Relaxed structures: LiCoO2

In LiCoO2, every Co atom was replaced by Fe, Ni or Rh. Each began in the structure of LiCoO2, and the atoms and the lattice relaxed within its symmetry.

LiFeO2 (R-3m), spin-polarized, relaxed in PBEsol:
{"group": "R-3m", "cell": {"a": 2.797, "c": 14.025}, "sites": [["Fe", "3b", 0, 0, 0.5], ["Li", "3a", 0, 0, 0], ["O", "6c", 0, 0, 0.2408]]}
